Relaxed structures: La2CuSn6

Biaxial strain was applied to La2CuSn6 in the (001) plane. Positive strain is tensile. Indices refer to the conventional cell of the ordered crystal (Amm2). The atoms and the rest of the lattice relaxed, so that the only stress is the imposed one.

La2CuSn6 (Amm2), relaxed in PBEsol (VASP):
{"group": "Amm2", "cell": {"a": 4.48, "b": 4.459, "c": 23.484}, "sites": [["Cu", "2b", 0.5, 0, 0.445], ["La", "2a", 0, 0, 0.0002], ["La", "2a", 0, 0, 0.6632], ["Sn", "2a", 0, 0, 0.2667], ["Sn", "2a", 0, 0, 0.3879], ["Sn", "2b", 0.5, 0, 0.1283], ["Sn", "2b", 0.5, 0, 0.5511], ["Sn", "2b", 0.5, 0, 0.7665], ["Sn", "2b", 0.5, 0, 0.8879]]}

La2CuSn6 (Amm2), +1% biaxial strain in the (001) plane, relaxed in r2SCAN (VASP):
{"group": "Amm2", "cell": {"a": 4.596, "b": 4.54, "c": 23.687}, "sites": [["Cu", "2b", 0.5, 0, 0.4437], ["La", "2a", 0, 0, 0], ["La", "2a", 0, 0, 0.6641], ["Sn", "2a", 0, 0, 0.2684], ["Sn", "2a", 0, 0, 0.3887], ["Sn", "2b", 0.5, 0, 0.1257], ["Sn", "2b", 0.5, 0, 0.5499], ["Sn", "2b", 0.5, 0, 0.7678], ["Sn", "2b", 0.5, 0, 0.8886]]}

La2CuSn6 (Amm2), +1% biaxial strain in the (001) plane, relaxed in PBEsol (VASP):
{"group": "Amm2", "cell": {"a": 4.524, "b": 4.504, "c": 23.353}, "sites": [["Cu", "2b", 0.5, 0, 0.4444], ["La", "2a", 0, 0, 0.0005], ["La", "2a", 0, 0, 0.6629], ["Sn", "2a", 0, 0, 0.2664], ["Sn", "2a", 0, 0, 0.3883], ["Sn", "2b", 0.5, 0, 0.1287], ["Sn", "2b", 0.5, 0, 0.5511], ["Sn", "2b", 0.5, 0, 0.7662], ["Sn", "2b", 0.5, 0, 0.8883]]}

La2CuSn6 (Amm2), +2% biaxial strain in the (001) plane, relaxed in r2SCAN (VASP):
{"group": "Amm2", "cell": {"a": 4.642, "b": 4.585, "c": 23.566}, "sites": [["Cu", "2b", 0.5, 0, 0.4432], ["La", "2a", 0, 0, 0.0002], ["La", "2a", 0, 0, 0.6639], ["Sn", "2a", 0, 0, 0.2681], ["Sn", "2a", 0, 0, 0.3891], ["Sn", "2b", 0.5, 0, 0.126], ["Sn", "2b", 0.5, 0, 0.55], ["Sn", "2b", 0.5, 0, 0.7675], ["Sn", "2b", 0.5, 0, 0.8889]]}

La2CuSn6 (Amm2), +2% biaxial strain in the (001) plane, relaxed in PBEsol (VASP):
{"group": "Amm2", "cell": {"a": 4.569, "b": 4.549, "c": 23.224}, "sites": [["Cu", "2b", 0.5, 0, 0.5561], ["La", "2a", 0, 0, 0.3374], ["La", "2a", 0, 0, 0.9992], ["Sn", "2a", 0, 0, 0.6114], ["Sn", "2a", 0, 0, 0.7339], ["Sn", "2b", 0.5, 0, 0.1113], ["Sn", "2b", 0.5, 0, 0.2341], ["Sn", "2b", 0.5, 0, 0.4489], ["Sn", "2b", 0.5, 0, 0.8709]]}

La2CuSn6 (Amm2), +3% biaxial strain in the (001) plane, relaxed in r2SCAN (VASP):
{"group": "Amm2", "cell": {"a": 4.687, "b": 4.63, "c": 23.443}, "sites": [["Cu", "2b", 0.5, 0, 0.4427], ["La", "2a", 0, 0, 0.0004], ["La", "2a", 0, 0, 0.6637], ["Sn", "2a", 0, 0, 0.2678], ["Sn", "2a", 0, 0, 0.3894], ["Sn", "2b", 0.5, 0, 0.1263], ["Sn", "2b", 0.5, 0, 0.5501], ["Sn", "2b", 0.5, 0, 0.7671], ["Sn", "2b", 0.5, 0, 0.8893]]}

La2CuSn6 (Amm2), +3% biaxial strain in the (001) plane, relaxed in PBEsol (VASP):
{"group": "Amm2", "cell": {"a": 4.614, "b": 4.593, "c": 23.09}, "sites": [["Cu", "2b", 0.5, 0, 0.4433], ["La", "2a", 0, 0, 0.0012], ["La", "2a", 0, 0, 0.6623], ["Sn", "2a", 0, 0, 0.2657], ["Sn", "2a", 0, 0, 0.389], ["Sn", "2b", 0.5, 0, 0.1296], ["Sn", "2b", 0.5, 0, 0.5513], ["Sn", "2b", 0.5, 0, 0.7654], ["Sn", "2b", 0.5, 0, 0.8891]]}

La2CuSn6 (Amm2), +3% biaxial strain in the (001) plane, other dimensions held, relaxed in r2SCAN (VASP):
{"group": "Amm2", "cell": {"a": 4.687, "b": 4.63, "c": 23.813}, "sites": [["Cu", "2b", 0.5, 0, 0.4429], ["La", "2a", 0, 0, 0.6644], ["La", "2a", 0, 0, 0.9997], ["Sn", "2a", 0, 0, 0.2687], ["Sn", "2a", 0, 0, 0.3893], ["Sn", "2b", 0.5, 0, 0.1249], ["Sn", "2b", 0.5, 0, 0.5495], ["Sn", "2b", 0.5, 0, 0.7681], ["Sn", "2b", 0.5, 0, 0.8892]]}

La2CuSn6 (Amm2), +3% biaxial strain in the (001) plane, other dimensions held, relaxed in PBEsol (VASP):
{"group": "Amm2", "cell": {"a": 4.614, "b": 4.593, "c": 23.485}, "sites": [["Cu", "2b", 0.5, 0, 0.4437], ["La", "2a", 0, 0, 0.0004], ["La", "2a", 0, 0, 0.663], ["Sn", "2a", 0, 0, 0.2666], ["Sn", "2a", 0, 0, 0.3889], ["Sn", "2b", 0.5, 0, 0.1282], ["Sn", "2b", 0.5, 0, 0.5507], ["Sn", "2b", 0.5, 0, 0.7664], ["Sn", "2b", 0.5, 0, 0.889]]}
